Relaxed structures: FeGe2

In FeGe2, one Fe atom in 8 was replaced by Al, Zn or Ru. All runs used one cell of 24 atoms, in which the atoms and the lattice relaxed.

FeGe2 (I4/mcm), spin-polarized, relaxed in HISS (doubtful):
{"group": "I4/mcm", "cell": {"a": 6.035, "c": 5.007}, "sites": [["Fe", "4a", 0, 0, 0.25], ["Ge", "8h", 0.1528, 0.3472, 0]]}

Al substituting for Fe in FeGe2 (I4/mcm), 1 in 8, spin-polarized, relaxed in r2SCAN:
{"group": "I422", "cell": {"a": 8.445, "c": 9.89}, "sites": [["Al", "2b", 0, 0, 0.5], ["Fe", "2a", 0, 0, 0], ["Fe", "4c", 0, 0.5, 0], ["Fe", "4d", 0, 0.5, 0.25], ["Fe", "4e", 0, 0, 0.2538], ["Ge", "16k", 0.0953, 0.2489, 0.8735], ["Ge", "16k", 0.0972, 0.2582, 0.3644]]}

Al substituting for Fe in FeGe2 (I4/mcm), 1 in 8, spin-polarized, relaxed in PBEsol:
{"group": "I422", "cell": {"a": 8.257, "c": 9.92}, "sites": [["Al", "2b", 0, 0, 0.5], ["Fe", "2a", 0, 0, 0], ["Fe", "4c", 0, 0.5, 0], ["Fe", "4d", 0, 0.5, 0.25], ["Fe", "4e", 0, 0, 0.2683], ["Ge", "16k", 0.0914, 0.2415, 0.8727], ["Ge", "16k", 0.096, 0.261, 0.365]]}

Al substituting for Fe in FeGe2 (I4/mcm), 1 in 8, spin-polarized, relaxed in r2SCAN+rVV10:
{"group": "I422", "cell": {"a": 8.41, "c": 9.856}, "sites": [["Al", "2b", 0, 0, 0.5], ["Fe", "2a", 0, 0, 0], ["Fe", "4c", 0, 0.5, 0], ["Fe", "4d", 0, 0.5, 0.25], ["Fe", "4e", 0, 0, 0.2539], ["Ge", "16k", 0.0952, 0.2488, 0.8736], ["Ge", "16k", 0.0973, 0.2581, 0.3647]]}

Al substituting for Fe in FeGe2 (I4/mcm), 1 in 8, spin-polarized, relaxed in HSE06 (doubtful):
{"group": "I422", "cell": {"a": 8.6, "c": 9.987}, "sites": [["Al", "2b", 0, 0, 0.5], ["Fe", "2a", 0, 0, 0], ["Fe", "4c", 0, 0.5, 0], ["Fe", "4d", 0, 0.5, 0.25], ["Fe", "4e", 0, 0, 0.2523], ["Ge", "16k", 0.0966, 0.2501, 0.8693], ["Ge", "16k", 0.0988, 0.2575, 0.3647]]}

Al substituting for Fe in FeGe2 (I4/mcm), 1 in 8, spin-polarized, relaxed in HISS (doubtful):
{"group": "I422", "cell": {"a": 8.574, "c": 10.016}, "sites": [["Al", "2b", 0, 0, 0.5], ["Fe", "2a", 0, 0, 0], ["Fe", "4c", 0, 0.5, 0], ["Fe", "4d", 0, 0.5, 0.25], ["Fe", "4e", 0, 0, 0.2535], ["Ge", "16k", 0.097, 0.2506, 0.8672], ["Ge", "16k", 0.0997, 0.2578, 0.3643]]}

Zn substituting for Fe in FeGe2 (I4/mcm), 1 in 8, spin-polarized, relaxed in r2SCAN:
{"group": "I422", "cell": {"a": 8.421, "c": 9.899}, "sites": [["Fe", "2a", 0, 0, 0], ["Fe", "4c", 0, 0.5, 0], ["Fe", "4d", 0, 0.5, 0.25], ["Fe", "4e", 0, 0, 0.2511], ["Ge", "16k", 0.0958, 0.2498, 0.8741], ["Ge", "16k", 0.096, 0.2572, 0.3625], ["Zn", "2b", 0, 0, 0.5]]}

Zn substituting for Fe in FeGe2 (I4/mcm), 1 in 8, spin-polarized, relaxed in PBEsol:
{"group": "I422", "cell": {"a": 8.228, "c": 9.917}, "sites": [["Fe", "2a", 0, 0, 0], ["Fe", "4c", 0, 0.5, 0], ["Fe", "4d", 0, 0.5, 0.25], ["Fe", "4e", 0, 0, 0.2629], ["Ge", "16k", 0.0923, 0.2432, 0.8744], ["Ge", "16k", 0.0943, 0.2588, 0.3649], ["Zn", "2b", 0, 0, 0.5]]}

Zn substituting for Fe in FeGe2 (I4/mcm), 1 in 8, spin-polarized, relaxed in r2SCAN+rVV10:
{"group": "I422", "cell": {"a": 8.385, "c": 9.862}, "sites": [["Fe", "2a", 0, 0, 0], ["Fe", "4c", 0, 0.5, 0], ["Fe", "4d", 0, 0.5, 0.25], ["Fe", "4e", 0, 0, 0.2514], ["Ge", "16k", 0.0958, 0.2496, 0.8742], ["Ge", "16k", 0.096, 0.257, 0.363], ["Zn", "2b", 0, 0, 0.5]]}

Zn substituting for Fe in FeGe2 (I4/mcm), 1 in 8, spin-polarized, relaxed in HSE06 (doubtful):
{"group": "I422", "cell": {"a": 8.609, "c": 9.987}, "sites": [["Fe", "2a", 0, 0, 0], ["Fe", "4c", 0, 0.5, 0], ["Fe", "4d", 0, 0.5, 0.25], ["Fe", "4e", 0, 0, 0.2492], ["Ge", "16k", 0.0963, 0.2507, 0.8711], ["Ge", "16k", 0.0983, 0.2559, 0.362], ["Zn", "2b", 0, 0, 0.5]]}

Ru substituting for Fe in FeGe2 (I4/mcm), 1 in 8, spin-polarized, relaxed in r2SCAN:
{"group": "I422", "cell": {"a": 8.391, "c": 9.924}, "sites": [["Fe", "2a", 0, 0, 0], ["Fe", "4c", 0, 0.5, 0], ["Fe", "4d", 0, 0.5, 0.25], ["Fe", "4e", 0, 0, 0.2414], ["Ge", "16k", 0.0961, 0.2506, 0.8759], ["Ge", "16k", 0.0962, 0.2518, 0.3741], ["Ru", "2b", 0, 0, 0.5]]}

Ru substituting for Fe in FeGe2 (I4/mcm), 1 in 8, spin-polarized, relaxed in PBEsol:
{"group": "I422", "cell": {"a": 8.237, "c": 9.875}, "sites": [["Fe", "2a", 0, 0, 0], ["Fe", "4c", 0, 0.5, 0], ["Fe", "4d", 0, 0.5, 0.25], ["Fe", "4e", 0, 0, 0.2395], ["Ge", "16k", 0.0933, 0.2516, 0.3712], ["Ge", "16k", 0.0943, 0.2513, 0.876], ["Ru", "2b", 0, 0, 0.5]]}

Ru substituting for Fe in FeGe2 (I4/mcm), 1 in 8, spin-polarized, relaxed in r2SCAN+rVV10:
{"group": "I422", "cell": {"a": 8.353, "c": 9.881}, "sites": [["Fe", "2a", 0, 0, 0], ["Fe", "4c", 0, 0.5, 0], ["Fe", "4d", 0, 0.5, 0.25], ["Fe", "4e", 0, 0, 0.2417], ["Ge", "16k", 0.096, 0.2506, 0.876], ["Ge", "16k", 0.0961, 0.2521, 0.3736], ["Ru", "2b", 0, 0, 0.5]]}

Ru substituting for Fe in FeGe2 (I4/mcm), 1 in 8, spin-polarized, relaxed in HSE06 (doubtful):
{"group": "I422", "cell": {"a": 8.515, "c": 10.041}, "sites": [["Fe", "2a", 0, 0, 0], ["Fe", "4c", 0, 0.5, 0], ["Fe", "4d", 0, 0.5, 0.25], ["Fe", "4e", 0, 0, 0.2427], ["Ge", "16k", 0.0964, 0.2513, 0.8812], ["Ge", "16k", 0.0978, 0.251, 0.381], ["Ru", "2b", 0, 0, 0.5]]}

Ru substituting for Fe in FeGe2 (I4/mcm), 1 in 8, spin-polarized, relaxed in HISS (doubtful):
{"group": "I422", "cell": {"a": 8.483, "c": 10.09}, "sites": [["Fe", "2a", 0, 0, 0], ["Fe", "4c", 0, 0.5, 0], ["Fe", "4d", 0, 0.5, 0.25], ["Fe", "4e", 0, 0, 0.2437], ["Ge", "16k", 0.0963, 0.2512, 0.8839], ["Ge", "16k", 0.0985, 0.2515, 0.3838], ["Ru", "2b", 0, 0, 0.5]]}
